Relaxed structures: GeSb2Te4

Biaxial strain was applied to GeSb2Te4 in the (10-10) plane. Positive strain is tensile. Indices refer to the conventional cell of the ordered crystal (R-3m). The atoms and the rest of the lattice relaxed, so that the only stress is the imposed one.

GeSb2Te4 (R-3m), relaxed in PBE (CP2K):
{"group": "R-3m", "cell": {"a": 4.347, "c": 39.554}, "sites": [["Ge", "3a", 0, 0, 0], ["Sb", "6c", 0, 0, 0.1408], ["Te", "6c", 0, 0, 0.2918], ["Te", "6c", 0, 0, 0.4298]]}

GeSb2Te4 (R-3m), +0.5% biaxial strain in the (10-10) plane, relaxed in PBEsol (VASP):
{"group": "C2/m", "cell": {"a": 7.307, "b": 4.268, "c": 13.244, "beta": 100.92}, "sites": [["Ge", "2a", 0, 0, 0], ["Sb", "4i", 0.1427, 0, 0.4243], ["Te", "4i", 0.0712, 0.5, 0.7114], ["Te", "4i", 0.2076, 0.5, 0.1244]]}

GeSb2Te4 (R-3m), +1% biaxial strain in the (10-10) plane, relaxed in PBEsol (VASP):
{"group": "C2/m", "cell": {"a": 7.268, "b": 4.289, "c": 13.317, "beta": 101.08}, "sites": [["Ge", "2a", 0, 0, 0], ["Sb", "4i", 0.1435, 0, 0.4241], ["Te", "4i", 0.0717, 0.5, 0.7113], ["Te", "4i", 0.2072, 0.5, 0.1244]]}

GeSb2Te4 (R-3m), +1% biaxial strain in the (10-10) plane, relaxed in PBE (CP2K):
{"group": "C2/m", "cell": {"a": 7.456, "b": 4.391, "c": 13.569, "beta": 101.09}, "sites": [["Ge", "2a", 0, 0, 0], ["Sb", "4i", 0.1431, 0, 0.4216], ["Te", "4i", 0.0711, 0.5, 0.7104], ["Te", "4i", 0.2075, 0.5, 0.1245]]}

GeSb2Te4 (R-3m), +1.5% biaxial strain in the (10-10) plane, relaxed in PBEsol (VASP):
{"group": "C2/m", "cell": {"a": 7.223, "b": 4.311, "c": 13.391, "beta": 101.27}, "sites": [["Ge", "2a", 0, 0, 0], ["Sb", "4i", 0.144, 0, 0.4239], ["Te", "4i", 0.0719, 0.5, 0.7112], ["Te", "4i", 0.207, 0.5, 0.1243]]}

GeSb2Te4 (R-3m), +1.5% biaxial strain in the (10-10) plane, relaxed in PBE (CP2K):
{"group": "C2/m", "cell": {"a": 7.422, "b": 4.413, "c": 13.643, "beta": 101.25}, "sites": [["Ge", "2a", 0, 0, 0], ["Sb", "4i", 0.1435, 0, 0.4212], ["Te", "4i", 0.0714, 0.5, 0.7103], ["Te", "4i", 0.2073, 0.5, 0.1244]]}

GeSb2Te4 (R-3m), +1.5% biaxial strain in the (10-10) plane, other dimensions held, relaxed in PBEsol (VASP):
{"group": "C2/m", "cell": {"a": 7.356, "b": 4.311, "c": 13.361, "beta": 100.57}, "sites": [["Ge", "2a", 0, 0, 0], ["Sb", "4i", 0.1428, 0, 0.4231], ["Te", "4i", 0.0696, 0.5, 0.7107], ["Te", "4i", 0.2075, 0.5, 0.1245]]}

GeSb2Te4 (R-3m), +1.5% biaxial strain in the (10-10) plane, other dimensions held, relaxed in PBE (CP2K):
{"group": "C2/m", "cell": {"a": 7.53, "b": 4.413, "c": 13.616, "beta": 100.62}, "sites": [["Ge", "2a", 0, 0, 0], ["Sb", "4i", 0.1416, 0, 0.4204], ["Te", "4i", 0.0693, 0.5, 0.7101], ["Te", "4i", 0.2076, 0.5, 0.1244]]}
